Relaxed structures: Cs2KRbS2

In Cs2KRbS2, a fraction x of the S atoms was replaced by Se. Every composition used one cell of 12 atoms with 4 of these sites, and the atoms and the lattice relaxed.

Cs2KRbS2 (P-4m2), relaxed in HSE06 (our DFT code):
{"group": "P-4m2", "cell": {"a": 5.602, "c": 7.921}, "sites": [["Cs", "1a", 0, 0, 0], ["Cs", "1c", 0.5, 0.5, 0.5], ["K", "1d", 0, 0, 0.5], ["Rb", "1b", 0.5, 0.5, 0], ["S", "2g", 0, 0.5, 0.7456]]}

Cs2KRbS2 (P-4m2), relaxed in GAM (VASP):
{"group": "P-4m2", "cell": {"a": 5.682, "c": 8.036}, "sites": [["Cs", "1a", 0, 0, 0], ["Cs", "1c", 0.5, 0.5, 0.5], ["K", "1d", 0, 0, 0.5], ["Rb", "1b", 0.5, 0.5, 0], ["S", "2g", 0, 0.5, 0.7456]]}

Cs2KRbS2 (P-4m2), relaxed in HISS (our DFT code):
{"group": "P-4m2", "cell": {"a": 5.575, "c": 7.883}, "sites": [["Cs", "1a", 0, 0, 0], ["Cs", "1c", 0.5, 0.5, 0.5], ["K", "1d", 0, 0, 0.5], ["Rb", "1b", 0.5, 0.5, 0], ["S", "2g", 0, 0.5, 0.7458]]}

Cs2KRbS2 (P-4m2), relaxed in LDA (CP2K):
{"group": "P-4m2", "cell": {"a": 5.427, "c": 7.671}, "sites": [["Cs", "1a", 0, 0, 0], ["Cs", "1c", 0.5, 0.5, 0.5], ["K", "1d", 0, 0, 0.5], ["Rb", "1b", 0.5, 0.5, 0], ["S", "2g", 0, 0.5, 0.7452]]}

Cs4K2Rb2SeS3 (Fmm2), relaxed in PBEsol (our DFT code):
{"group": "Fmm2", "cell": {"a": 11.118, "b": 11.132, "c": 15.723}, "sites": [["Cs", "8c", 0, 0.2447, 0.0023], ["Cs", "8d", 0.2456, 0, 0.7477], ["K", "8d", 0.2475, 0, 0.0009], ["Rb", "8c", 0, 0.2468, 0.7489], ["S", "4a", 0, 0, 0.8769], ["S", "8b", 0.25, 0.25, 0.123], ["Se", "4a", 0, 0, 0.3776]]}

Cs4K2Rb2SeS3 (Fmm2), relaxed in r2SCAN (our DFT code):
{"group": "Fmm2", "cell": {"a": 11.287, "b": 11.304, "c": 15.962}, "sites": [["Cs", "8c", 0, 0.2445, 0.0023], ["Cs", "8d", 0.2455, 0, 0.7476], ["K", "8d", 0.2474, 0, 0.0009], ["Rb", "8c", 0, 0.2468, 0.7489], ["S", "4a", 0, 0, 0.877], ["S", "8b", 0.25, 0.25, 0.1229], ["Se", "4a", 0, 0, 0.3779]]}

Cs4K2Rb2SeS3 (Fmm2), relaxed in GAM (VASP):
{"group": "Fmm2", "cell": {"a": 11.473, "b": 11.501, "c": 16.235}, "sites": [["Cs", "8c", 0, 0.244, 0.0031], ["Cs", "8d", 0.245, 0, 0.7468], ["K", "8d", 0.2471, 0, 0.0002], ["Rb", "8c", 0, 0.2462, 0.7495], ["S", "4a", 0, 0, 0.8772], ["S", "8b", 0.25, 0.25, 0.123], ["Se", "4a", 0, 0, 0.3777]]}

Cs4K2Rb2SeS3 (Fmm2), relaxed in HISS (our DFT code):
{"group": "Fmm2", "cell": {"a": 11.245, "b": 11.263, "c": 15.906}, "sites": [["Cs", "8c", 0, 0.2445, 0.0024], ["Cs", "8d", 0.2455, 0, 0.7475], ["K", "8d", 0.2476, 0, 0.0008], ["Rb", "8c", 0, 0.2468, 0.749], ["S", "4a", 0, 0, 0.8769], ["S", "8b", 0.25, 0.25, 0.1231], ["Se", "4a", 0, 0, 0.3776]]}

Cs2KRbSeS (I212121), relaxed in PBEsol (our DFT code):
{"group": "I2_12_12_1", "cell": {"a": 7.939, "b": 7.941, "c": 15.847}, "sites": [["Cs", "4a", 0.2389, 0, 0.75], ["Cs", "4b", 0.25, 0.4911, 0.5], ["K", "4a", 0.2458, 0.5, 0.75], ["Rb", "4b", 0.25, 0.0063, 0.5], ["S", "4c", 0, 0.25, 0.6267], ["Se", "4c", 0, 0.25, 0.1276]]}

Cs2KRbSeS (I212121), relaxed in r2SCAN (our DFT code):
{"group": "I2_12_12_1", "cell": {"a": 8.059, "b": 8.063, "c": 16.086}, "sites": [["Cs", "4a", 0.2387, 0, 0.75], ["Cs", "4b", 0.25, 0.491, 0.5], ["K", "4a", 0.2456, 0.5, 0.75], ["Rb", "4b", 0.25, 0.0064, 0.5], ["S", "4c", 0, 0.25, 0.6268], ["Se", "4c", 0, 0.25, 0.1278]]}

Cs2KRbSeS (I212121), relaxed in GAM (VASP):
{"group": "I2_12_12_1", "cell": {"a": 8.21, "b": 8.213, "c": 16.391}, "sites": [["Cs", "4a", 0.2369, 0, 0.25], ["Cs", "4b", 0.25, 0.4898, 0], ["K", "4a", 0.2461, 0.5, 0.25], ["Rb", "4b", 0.25, 0.0072, 0], ["S", "4c", 0, 0.25, 0.1267], ["Se", "4c", 0, 0.25, 0.6277]]}

Cs2KRbSeS (I212121), relaxed in HISS (our DFT code):
{"group": "I2_12_12_1", "cell": {"a": 8.032, "b": 8.035, "c": 16.036}, "sites": [["Cs", "4a", 0.2385, 0, 0.75], ["Cs", "4b", 0.25, 0.4908, 0.5], ["K", "4a", 0.246, 0.5, 0.75], ["Rb", "4b", 0.25, 0.0063, 0.5], ["S", "4c", 0, 0.25, 0.6266], ["Se", "4c", 0, 0.25, 0.1276]]}

Cs2KRbSeS (I212121), relaxed in LDA (CP2K):
{"group": "I2_12_12_1", "cell": {"a": 7.818, "b": 7.822, "c": 15.597}, "sites": [["Cs", "4a", 0.2393, 0, 0.75], ["Cs", "4b", 0.25, 0.4907, 0.5], ["K", "4a", 0.2437, 0.5, 0.75], ["Rb", "4b", 0.25, 0.0075, 0.5], ["S", "4c", 0, 0.25, 0.6271], ["Se", "4c", 0, 0.25, 0.1277]]}

Cs4K2Rb2Se3S (Fmm2), relaxed in PBEsol (our DFT code):
{"group": "Fmm2", "cell": {"a": 11.308, "b": 11.335, "c": 16.002}, "sites": [["Cs", "8c", 0, 0.2456, 0.2475], ["Cs", "8d", 0.2441, 0, 0.0024], ["K", "8c", 0, 0.2486, 0.0006], ["Rb", "8d", 0.2469, 0, 0.2491], ["S", "4a", 0, 0, 0.1237], ["Se", "4a", 0, 0, 0.6225], ["Se", "8b", 0.25, 0.25, 0.3773]]}

Cs4K2Rb2Se3S (Fmm2), relaxed in r2SCAN (our DFT code):
{"group": "Fmm2", "cell": {"a": 11.481, "b": 11.508, "c": 16.244}, "sites": [["Cs", "8c", 0, 0.2455, 0.2475], ["Cs", "8d", 0.2441, 0, 0.0024], ["K", "8c", 0, 0.2483, 0.0007], ["Rb", "8d", 0.2468, 0, 0.249], ["S", "4a", 0, 0, 0.1235], ["Se", "4a", 0, 0, 0.6223], ["Se", "8b", 0.25, 0.25, 0.3775]]}

Cs4K2Rb2Se3S (Fmm2), relaxed in GAM (VASP):
{"group": "Fmm2", "cell": {"a": 11.693, "b": 11.769, "c": 16.582}, "sites": [["Cs", "8c", 0, 0.2453, 0.2464], ["Cs", "8d", 0.2418, 0, 0.0031], ["K", "8c", 0, 0.2493, 0.4997], ["Rb", "8d", 0.2463, 0, 0.2497], ["S", "4a", 0, 0, 0.1248], ["Se", "4a", 0, 0, 0.622], ["Se", "8b", 0.25, 0.25, 0.3776]]}

Cs4K2Rb2Se3S (Fmm2), relaxed in HISS (our DFT code):
{"group": "Fmm2", "cell": {"a": 11.443, "b": 11.474, "c": 16.196}, "sites": [["Cs", "8c", 0, 0.2454, 0.2474], ["Cs", "8d", 0.2439, 0, 0.0025], ["K", "8c", 0, 0.2487, 0.0005], ["Rb", "8d", 0.2468, 0, 0.2491], ["S", "4a", 0, 0, 0.1238], ["Se", "4a", 0, 0, 0.6225], ["Se", "8b", 0.25, 0.25, 0.3773]]}

Cs2KRbSe2 (P-4m2), relaxed in HSE06 (our DFT code):
{"group": "P-4m2", "cell": {"a": 5.803, "c": 8.205}, "sites": [["Cs", "1a", 0, 0, 0], ["Cs", "1c", 0.5, 0.5, 0.5], ["K", "1d", 0, 0, 0.5], ["Rb", "1b", 0.5, 0.5, 0], ["Se", "2g", 0, 0.5, 0.7456]]}

Cs2KRbSe2 (P-4m2), relaxed in GAM (VASP):
{"group": "P-4m2", "cell": {"a": 5.925, "c": 8.379}, "sites": [["Cs", "1a", 0, 0, 0], ["Cs", "1c", 0.5, 0.5, 0.5], ["K", "1d", 0, 0, 0.5], ["Rb", "1b", 0.5, 0.5, 0], ["Se", "2g", 0, 0.5, 0.7456]]}

Cs2KRbSe2 (P-4m2), relaxed in HISS (our DFT code):
{"group": "P-4m2", "cell": {"a": 5.78, "c": 8.173}, "sites": [["Cs", "1a", 0, 0, 0], ["Cs", "1c", 0.5, 0.5, 0.5], ["K", "1d", 0, 0, 0.5], ["Rb", "1b", 0.5, 0.5, 0], ["Se", "2g", 0, 0.5, 0.7458]]}
